Relaxed structures: Fe3CoNi

Films of Fe3CoNi with (11-20) faces were cut to different thicknesses. Each has the bulk's composition, and bare surfaces. The in-plane lattice was held at the bulk's, and all atoms relaxed.

The (11-20) surface of Fe3CoNi (R3m), 3.7 Å film, spin-polarized, not the ground state, relaxed in PBEsol:
15
Lattice="10.2685 0.0002 0 -0.5877 4.2138 0 0 0 15.4567" pbc="T T F"
Fe -0.252 1.83 6.498
Fe 1.491 4.03 6.501
Co 8.185 0.276 6.63
Ni 3.905 1.409 6.585
Fe 5.738 2.988 6.566
Fe 6.015 0.892 7.728
Fe 1.788 1.883 7.728
Co 7.911 2.374 7.728
Ni 3.584 3.522 7.728
Fe -0.524 3.977 7.728
Co 8.185 0.276 8.827
Ni 3.905 1.409 8.872
Fe 5.738 2.988 8.891
Fe -0.252 1.83 8.959
Fe 1.491 4.03 8.956

The (11-20) surface of Fe3CoNi (R3m), 4.9 Å film, spin-polarized, not the ground state, relaxed in PBEsol:
20
Lattice="10.2685 0.0002 0 -0.5877 4.2138 0 0 0 16.685" pbc="T T F"
Fe -0.228 1.822 6.432
Fe 1.499 3.992 6.444
Fe 5.734 3.017 6.498
Ni 3.903 1.411 6.627
Co 8.171 0.29 6.7
Co 7.891 2.385 7.646
Ni 3.597 3.519 7.644
Fe 6.005 0.918 7.703
Fe 1.795 1.87 7.675
Fe -0.526 3.954 7.661
Co 8.185 0.278 9.039
Ni 3.891 1.412 9.041
Fe -0.232 1.847 9.024
Fe 5.711 3.025 8.982
Fe 1.502 3.977 9.01
Co 7.877 2.397 9.985
Ni 3.609 3.518 10.058
Fe 6.028 0.91 10.187
Fe 1.793 1.885 10.241
Fe -0.522 3.929 10.253

The (11-20) surface of Fe3CoNi (R3m), 6.1 Å film, spin-polarized, not the ground state, relaxed in PBEsol:
25
Lattice="10.2685 0.0002 0 -0.5877 4.2138 0 0 0 17.9133" pbc="T T F"
Fe 10.006 1.827 6.394
Fe 1.51 4.009 6.412
Fe 5.746 2.987 6.492
Ni 3.911 1.401 6.608
Co 8.172 0.299 6.661
Fe 1.778 1.873 7.632
Fe -0.524 3.963 7.631
Fe 6.021 0.902 7.674
Co 7.889 2.399 7.689
Ni 3.605 3.509 7.686
Co 8.192 0.285 8.957
Ni 3.893 1.404 8.957
Fe 10.006 1.867 8.957
Fe 5.724 3.006 8.957
Fe 1.512 3.99 8.957
Fe 6.021 0.902 10.24
Co 7.889 2.399 10.224
Ni 3.605 3.509 10.227
Fe 1.778 1.873 10.281
Fe -0.524 3.963 10.282
Co 8.172 0.299 11.252
Ni 3.911 1.401 11.305
Fe 5.746 2.987 11.422
Fe 10.006 1.827 11.519
Fe 1.51 4.009 11.501

The (11-20) surface of Fe3CoNi (R3m), 7.4 Å film, spin-polarized, not the ground state, relaxed in PBEsol:
30
Lattice="10.2685 0.0002 0 -0.5877 4.2138 0 0 0 19.1417" pbc="T T F"
Fe -0.257 1.846 6.384
Fe 1.507 3.998 6.406
Fe 5.743 2.984 6.473
Ni 3.918 1.388 6.613
Co 8.16 0.304 6.679
Fe 1.795 1.867 7.618
Fe -0.537 3.977 7.608
Fe 6.017 0.894 7.678
Co 7.884 2.405 7.655
Ni 3.608 3.497 7.675
Fe 10.001 1.881 8.921
Fe 5.746 2.997 8.919
Fe 1.504 3.982 8.924
Co 8.183 0.297 9
Ni 3.907 1.394 8.996
Co 7.889 2.404 10.142
Ni 3.613 3.501 10.146
Fe 6.04 0.89 10.223
Fe 1.797 1.876 10.218
Fe 9.707 3.988 10.221
Co 8.178 0.298 11.487
Ni 3.902 1.39 11.467
Fe -0.244 1.87 11.533
Fe 5.723 3.001 11.464
Fe 1.501 3.973 11.524
Co 7.866 2.411 12.462
Ni 3.624 3.495 12.529
Fe 6.037 0.878 12.669
Fe 1.801 1.891 12.736
Fe -0.55 3.953 12.757
